Relaxed structures from a DFT study of Hf on Zr's site in Pb2ZrTiO6 (R3m)

They can include metastable forms and reference structures, such as a clean host or a free molecule. Learned potentials proposed many of the starting structures, and made any amorphous part.

A periodic cell (36 O, 12 Pb, 6 Ti and 6 Zr atoms), relaxed in HSE06:
60
Lattice="5.7339 -6.621 -4.7477 -2.867 8.2762 -4.7477 5.7339 6.621 4.7477" pbc="T T T"
O 4.214 2.427 -7.638
Ti 2.946 1.68 -6.239
O 5.744 -1.662 -5.341
O 4.285 0.847 -5.307
O 2.841 3.308 -5.334
O 1.432 5.788 -5.334
O 4.323 5.789 -5.326
O 7.167 5.795 -5.332
Pb 2.964 -1.662 -4.755
Pb 0.106 3.335 -4.775
Pb 5.839 3.324 -4.786
Zr 5.806 0.008 -3.887
Zr 2.934 4.989 -3.884
Zr 8.67 4.974 -3.883
O 4.259 -0.899 -2.89
O 7.257 -0.914 -2.882
O 5.691 1.741 -2.881
O 4.355 4.038 -2.875
O 1.36 4.083 -2.902
O 7.082 4.092 -2.896
O 2.793 6.71 -2.871
O 8.537 6.705 -2.878
O 1.491 9.029 -2.906
O 4.216 9.039 -2.883
O 7.223 9.016 -2.905
Pb 3.077 1.748 -2.474
Pb 8.828 1.677 -2.465
Pb 0.193 6.703 -2.462
Pb 5.944 6.699 -2.471
Pb 5.789 -3.225 -2.439
Ti 2.908 -1.627 -1.499
Ti 8.638 -1.641 -1.501
Ti 0.075 3.34 -1.505
Ti 5.822 3.339 -1.508
Ti 2.949 8.296 -1.506
O 2.904 -0.022 -0.581
O 8.642 -0.011 -0.599
O 1.433 2.488 -0.576
O 4.327 2.466 -0.583
O 7.159 2.486 -0.568
O 10.059 2.48 -0.58
O 5.736 4.958 -0.583
O 1.43 7.468 -0.58
O 4.269 7.454 -0.556
O 7.166 7.469 -0.585
O 2.838 9.927 -0.587
O 4.32 12.406 -0.58
Pb 0.02 0.042 -0.017
Pb 5.726 0.072 -0.027
Pb 2.985 4.998 -0.029
Zr 2.882 1.687 0.854
Zr 8.619 1.666 0.852
Zr 5.815 6.629 0.859
O 4.245 5.749 1.85
O 2.891 3.407 1.86
O 8.621 3.395 1.851
O 7.266 5.71 1.864
O 5.684 8.36 1.863
O 4.376 10.678 1.866
Pb 5.793 3.375 2.321

A periodic cell (36 O, 12 Pb, 6 Ti and 6 Zr atoms), relaxed in DD-RSH-CAM:
60
Lattice="5.7339 -6.621 -4.7477 -2.867 8.2762 -4.7477 5.7339 6.621 4.7477" pbc="T T T"
O 4.226 2.424 -7.645
Ti 2.944 1.675 -6.253
O 2.873 3.312 -5.356
O 5.755 -1.66 -5.333
O 4.314 0.855 -5.331
O 1.457 5.806 -5.346
O 4.333 5.805 -5.335
O 7.188 5.805 -5.344
Pb 5.733 -6.597 -4.75
Pb 2.956 -1.637 -4.738
Pb 0.052 3.313 -4.735
Pb 5.776 3.327 -4.726
Zr 5.802 0.013 -3.872
Zr 2.906 4.981 -3.875
Zr 8.648 4.975 -3.868
O 4.266 -0.871 -2.904
O 7.291 -0.888 -2.89
O 5.729 1.758 -2.898
O 1.37 4.089 -2.898
O 4.378 4.059 -2.897
O 7.099 4.104 -2.892
O 2.826 6.725 -2.897
O 8.573 6.722 -2.894
O 1.51 9.049 -2.901
O 4.225 9.046 -2.894
O 7.243 9.037 -2.912
Pb 5.707 -3.268 -2.403
Pb 3.013 1.718 -2.41
Pb 8.77 1.673 -2.423
Pb 0.142 6.702 -2.43
Pb 5.893 6.698 -2.421
Ti 2.881 -1.637 -1.493
Ti 8.611 -1.643 -1.499
Ti 0.056 3.342 -1.497
Ti 5.808 3.334 -1.49
Ti 2.938 8.29 -1.497
O 2.918 -0.01 -0.591
O 8.644 -0.006 -0.596
O 1.453 2.493 -0.597
O 4.341 2.483 -0.592
O 7.185 2.499 -0.58
O 10.081 2.481 -0.591
O 5.753 4.956 -0.591
O 1.468 7.45 -0.602
O 4.307 7.46 -0.59
O 7.199 7.455 -0.596
O 2.888 9.931 -0.594
O 4.34 12.424 -0.58
Pb 5.729 0.025 -0.003
Pb 2.947 5.003 0.004
Zr 2.878 1.68 0.865
Zr 8.606 1.673 0.866
Zr 5.808 6.62 0.869
O 4.257 5.756 1.839
O 5.715 8.369 1.84
O 2.925 3.416 1.853
O 8.665 3.409 1.856
O 7.288 5.727 1.864
O 4.39 10.689 1.87
Pb 5.728 3.346 2.354
